Relaxed structures: Y2Pt3PdGa4

In Y2Pt3PdGa4, one Ga atom in 12 (site 2 of 3) was replaced by Al, Zn or Ge. All runs used one cell of 30 atoms, in which the atoms and the lattice relaxed.

Y2Pt3PdGa4 (C222), relaxed in r2SCAN:
{"group": "C222", "cell": {"a": 5.841, "b": 5.851, "c": 10.708}, "sites": [["Ga", "2c", 0, 0.5, 0.5], ["Ga", "2d", 0, 0, 0.5], ["Ga", "4k", 0.25, 0.25, 0.1329], ["Pd", "2a", 0, 0, 0], ["Pt", "2b", 0, 0.5, 0], ["Pt", "4k", 0.25, 0.25, 0.361], ["Y", "4k", 0.25, 0.25, 0.7423]]}

Y2Pt3PdGa4 (C222), relaxed in PBEsol:
{"group": "C222", "cell": {"a": 5.781, "b": 5.787, "c": 10.744}, "sites": [["Ga", "2c", 0, 0.5, 0.5], ["Ga", "2d", 0, 0, 0.5], ["Ga", "4k", 0.25, 0.25, 0.1338], ["Pd", "2a", 0, 0, 0], ["Pt", "2b", 0, 0.5, 0], ["Pt", "4k", 0.25, 0.25, 0.3602], ["Y", "4k", 0.25, 0.25, 0.7435]]}

Y2Pt3PdGa4 (C222), relaxed in r2SCAN+rVV10:
{"group": "C222", "cell": {"a": 5.812, "b": 5.812, "c": 10.711}, "sites": [["Ga", "2c", 0, 0.5, 0.5], ["Ga", "2d", 0, 0, 0.5], ["Ga", "4k", 0.25, 0.25, 0.8667], ["Pd", "2a", 0, 0, 0], ["Pt", "2b", 0, 0.5, 0], ["Pt", "4k", 0.25, 0.25, 0.6394], ["Y", "4k", 0.25, 0.25, 0.2569]]}

Al substituting for Ga (site 2 of 3) in Y2Pt3PdGa4 (C222), 1 in 12, relaxed in r2SCAN:
{"group": "C222", "cell": {"a": 5.837, "b": 17.545, "c": 10.713}, "sites": [["Al", "2d", 0, 0, 0.5], ["Ga", "2c", 0, 0.5, 0.5], ["Ga", "4h", 0, 0.1657, 0.5], ["Ga", "4h", 0, 0.3341, 0.5], ["Ga", "4k", 0.25, 0.25, 0.866], ["Ga", "8l", 0.2498, 0.0837, 0.1326], ["Pd", "2a", 0, 0, 0], ["Pd", "4g", 0, 0.3329, 0], ["Pt", "2b", 0, 0.5, 0], ["Pt", "4g", 0, 0.1671, 0], ["Pt", "4k", 0.25, 0.25, 0.6378], ["Pt", "8l", 0.2473, 0.0821, 0.3611], ["Y", "4k", 0.25, 0.25, 0.2588], ["Y", "8l", 0.2495, 0.4165, 0.7445]]}

Al substituting for Ga (site 2 of 3) in Y2Pt3PdGa4 (C222), 1 in 12, relaxed in PBEsol:
{"group": "C222", "cell": {"a": 5.776, "b": 17.351, "c": 10.756}, "sites": [["Al", "2d", 0, 0, 0.5], ["Ga", "2c", 0, 0.5, 0.5], ["Ga", "4h", 0, 0.166, 0.5], ["Ga", "4h", 0, 0.334, 0.5], ["Ga", "4k", 0.25, 0.25, 0.8654], ["Ga", "8l", 0.2497, 0.0835, 0.1337], ["Pd", "2a", 0, 0, 0], ["Pd", "4g", 0, 0.3331, 0], ["Pt", "2b", 0, 0.5, 0], ["Pt", "4g", 0, 0.1669, 0], ["Pt", "4k", 0.25, 0.25, 0.639], ["Pt", "8l", 0.2472, 0.0822, 0.3604], ["Y", "4k", 0.25, 0.25, 0.2573], ["Y", "8l", 0.2493, 0.4165, 0.7456]]}

Al substituting for Ga (site 2 of 3) in Y2Pt3PdGa4 (C222), 1 in 12, relaxed in r2SCAN+rVV10:
{"group": "C222", "cell": {"a": 5.808, "b": 17.431, "c": 10.717}, "sites": [["Al", "2d", 0, 0, 0.5], ["Ga", "2c", 0, 0.5, 0.5], ["Ga", "4h", 0, 0.1657, 0.5], ["Ga", "4h", 0, 0.3341, 0.5], ["Ga", "4k", 0.25, 0.25, 0.8657], ["Ga", "8l", 0.2498, 0.0837, 0.1329], ["Pd", "2a", 0, 0, 0], ["Pd", "4g", 0, 0.333, 0], ["Pt", "2b", 0, 0.5, 0], ["Pt", "4g", 0, 0.167, 0], ["Pt", "4k", 0.25, 0.25, 0.6382], ["Pt", "8l", 0.2472, 0.0822, 0.3607], ["Y", "4k", 0.25, 0.25, 0.258], ["Y", "8l", 0.2493, 0.4165, 0.7453]]}

Al substituting for Ga (site 2 of 3) in Y2Pt3PdGa4 (C222), 1 in 12, relaxed in HSE06:
{"group": "C222", "cell": {"a": 5.813, "b": 17.492, "c": 10.819}, "sites": [["Al", "2d", 0, 0, 0.5], ["Ga", "2c", 0, 0.5, 0.5], ["Ga", "4h", 0, 0.1662, 0.5], ["Ga", "4h", 0, 0.3338, 0.5], ["Ga", "4k", 0.25, 0.25, 0.8662], ["Ga", "8l", 0.2497, 0.0834, 0.1335], ["Pd", "2a", 0, 0, 0], ["Pd", "4g", 0, 0.3332, 0], ["Pt", "2b", 0, 0.5, 0], ["Pt", "4g", 0, 0.1667, 0], ["Pt", "4k", 0.25, 0.25, 0.6398], ["Pt", "8l", 0.2466, 0.0823, 0.3605], ["Y", "4k", 0.25, 0.25, 0.2613], ["Y", "8l", 0.2492, 0.4165, 0.7409]]}

Zn substituting for Ga (site 2 of 3) in Y2Pt3PdGa4 (C222), 1 in 12, relaxed in r2SCAN:
{"group": "C222", "cell": {"a": 5.817, "b": 17.436, "c": 10.807}, "sites": [["Ga", "2c", 0, 0.5, 0.5], ["Ga", "4h", 0, 0.1645, 0.5], ["Ga", "4h", 0, 0.3336, 0.5], ["Ga", "4k", 0.25, 0.25, 0.8659], ["Ga", "8l", 0.2497, 0.0834, 0.1321], ["Pd", "2a", 0, 0, 0], ["Pd", "4g", 0, 0.333, 0], ["Pt", "2b", 0, 0.5, 0], ["Pt", "4g", 0, 0.1671, 0], ["Pt", "4k", 0.25, 0.25, 0.6386], ["Pt", "8l", 0.2475, 0.4166, 0.3583], ["Y", "4k", 0.25, 0.25, 0.2576], ["Y", "8l", 0.2488, 0.0831, 0.7432], ["Zn", "2d", 0, 0, 0.5]]}

Zn substituting for Ga (site 2 of 3) in Y2Pt3PdGa4 (C222), 1 in 12, relaxed in PBEsol:
{"group": "C222", "cell": {"a": 5.745, "b": 17.223, "c": 10.877}, "sites": [["Ga", "2c", 0, 0.5, 0.5], ["Ga", "4h", 0, 0.1644, 0.5], ["Ga", "4h", 0, 0.3336, 0.5], ["Ga", "4k", 0.25, 0.25, 0.865], ["Ga", "8l", 0.2497, 0.0834, 0.1332], ["Pd", "2a", 0, 0, 0], ["Pd", "4g", 0, 0.3331, 0], ["Pt", "2b", 0, 0.5, 0], ["Pt", "4g", 0, 0.1671, 0], ["Pt", "4k", 0.25, 0.25, 0.6398], ["Pt", "8l", 0.2471, 0.4166, 0.3572], ["Y", "4k", 0.25, 0.25, 0.2563], ["Y", "8l", 0.2486, 0.0831, 0.7442], ["Zn", "2d", 0, 0, 0.5]]}

Zn substituting for Ga (site 2 of 3) in Y2Pt3PdGa4 (C222), 1 in 12, relaxed in r2SCAN+rVV10:
{"group": "C222", "cell": {"a": 5.784, "b": 17.329, "c": 10.812}, "sites": [["Ga", "2c", 0, 0.5, 0.5], ["Ga", "4h", 0, 0.1646, 0.5], ["Ga", "4h", 0, 0.3336, 0.5], ["Ga", "4k", 0.25, 0.25, 0.8656], ["Ga", "8l", 0.2497, 0.0834, 0.1326], ["Pd", "2a", 0, 0, 0], ["Pd", "4g", 0, 0.3331, 0], ["Pt", "2b", 0, 0.5, 0], ["Pt", "4g", 0, 0.167, 0], ["Pt", "4k", 0.25, 0.25, 0.639], ["Pt", "8l", 0.2476, 0.4166, 0.358], ["Y", "4k", 0.25, 0.25, 0.2569], ["Y", "8l", 0.2487, 0.0831, 0.7438], ["Zn", "2d", 0, 0, 0.5]]}

Zn substituting for Ga (site 2 of 3) in Y2Pt3PdGa4 (C222), 1 in 12, relaxed in HSE06:
{"group": "C222", "cell": {"a": 5.78, "b": 17.358, "c": 10.963}, "sites": [["Ga", "2c", 0, 0.5, 0.5], ["Ga", "4h", 0, 0.1645, 0.5], ["Ga", "4h", 0, 0.3335, 0.5], ["Ga", "4k", 0.25, 0.25, 0.8658], ["Ga", "8l", 0.2496, 0.0834, 0.1324], ["Pd", "2a", 0, 0, 0], ["Pd", "4g", 0, 0.3331, 0], ["Pt", "2b", 0, 0.5, 0], ["Pt", "4g", 0, 0.1671, 0], ["Pt", "4k", 0.25, 0.25, 0.6404], ["Pt", "8l", 0.2464, 0.4164, 0.3563], ["Y", "4k", 0.25, 0.25, 0.2594], ["Y", "8l", 0.2486, 0.0834, 0.7413], ["Zn", "2d", 0, 0, 0.5]]}

Ge substituting for Ga (site 2 of 3) in Y2Pt3PdGa4 (C222), 1 in 12, relaxed in r2SCAN:
{"group": "C222", "cell": {"a": 5.854, "b": 17.641, "c": 10.634}, "sites": [["Ga", "2c", 0, 0.5, 0.5], ["Ga", "4h", 0, 0.1686, 0.5], ["Ga", "4h", 0, 0.3335, 0.5], ["Ga", "4k", 0.25, 0.25, 0.868], ["Ga", "8l", 0.2499, 0.4168, 0.1336], ["Ge", "2d", 0, 0, 0.5], ["Pd", "2a", 0, 0, 0], ["Pd", "4g", 0, 0.3337, 0], ["Pt", "2b", 0, 0.5, 0], ["Pt", "4g", 0, 0.1663, 0], ["Pt", "4k", 0.25, 0.25, 0.6391], ["Pt", "8l", 0.2476, 0.083, 0.3632], ["Y", "4k", 0.25, 0.25, 0.257], ["Y", "8l", 0.2483, 0.4161, 0.7417]]}

Ge substituting for Ga (site 2 of 3) in Y2Pt3PdGa4 (C222), 1 in 12, relaxed in PBEsol:
{"group": "C222", "cell": {"a": 5.8, "b": 17.47, "c": 10.652}, "sites": [["Ga", "2c", 0, 0.5, 0.5], ["Ga", "4h", 0, 0.1686, 0.5], ["Ga", "4h", 0, 0.3334, 0.5], ["Ga", "4k", 0.25, 0.25, 0.8673], ["Ga", "8l", 0.2499, 0.4169, 0.1346], ["Ge", "2d", 0, 0, 0.5], ["Pd", "2a", 0, 0, 0], ["Pd", "4g", 0, 0.3337, 0], ["Pt", "2b", 0, 0.5, 0], ["Pt", "4g", 0, 0.1662, 0], ["Pt", "4k", 0.25, 0.25, 0.6399], ["Pt", "8l", 0.2475, 0.0831, 0.3627], ["Y", "4k", 0.25, 0.25, 0.256], ["Y", "8l", 0.2482, 0.4161, 0.7427]]}

Ge substituting for Ga (site 2 of 3) in Y2Pt3PdGa4 (C222), 1 in 12, relaxed in r2SCAN+rVV10:
{"group": "C222", "cell": {"a": 5.832, "b": 17.532, "c": 10.621}, "sites": [["Ga", "2c", 0, 0.5, 0.5], ["Ga", "4h", 0, 0.1686, 0.5], ["Ga", "4h", 0, 0.3335, 0.5], ["Ga", "4k", 0.25, 0.25, 0.8677], ["Ga", "8l", 0.2499, 0.4169, 0.1339], ["Ge", "2d", 0, 0, 0.5], ["Pd", "2a", 0, 0, 0], ["Pd", "4g", 0, 0.3337, 0], ["Pt", "2b", 0, 0.5, 0], ["Pt", "4g", 0, 0.1663, 0], ["Pt", "4k", 0.25, 0.25, 0.6394], ["Pt", "8l", 0.2476, 0.0831, 0.363], ["Y", "4k", 0.25, 0.25, 0.2565], ["Y", "8l", 0.2483, 0.4161, 0.7422]]}

Ge substituting for Ga (site 2 of 3) in Y2Pt3PdGa4 (C222), 1 in 12, relaxed in HSE06:
{"group": "C222", "cell": {"a": 5.826, "b": 17.555, "c": 10.76}, "sites": [["Ga", "2c", 0, 0.5, 0.5], ["Ga", "4h", 0, 0.1683, 0.5], ["Ga", "4h", 0, 0.3338, 0.5], ["Ga", "4k", 0.25, 0.25, 0.8669], ["Ga", "8l", 0.2499, 0.4168, 0.1341], ["Ge", "2d", 0, 0, 0.5], ["Pd", "2a", 0, 0, 0], ["Pd", "4g", 0, 0.3335, 0], ["Pt", "2b", 0, 0.5, 0], ["Pt", "4g", 0, 0.1665, 0], ["Pt", "4k", 0.25, 0.25, 0.64], ["Pt", "8l", 0.2472, 0.0827, 0.3617], ["Y", "4k", 0.25, 0.25, 0.2606], ["Y", "8l", 0.2483, 0.4162, 0.7385]]}
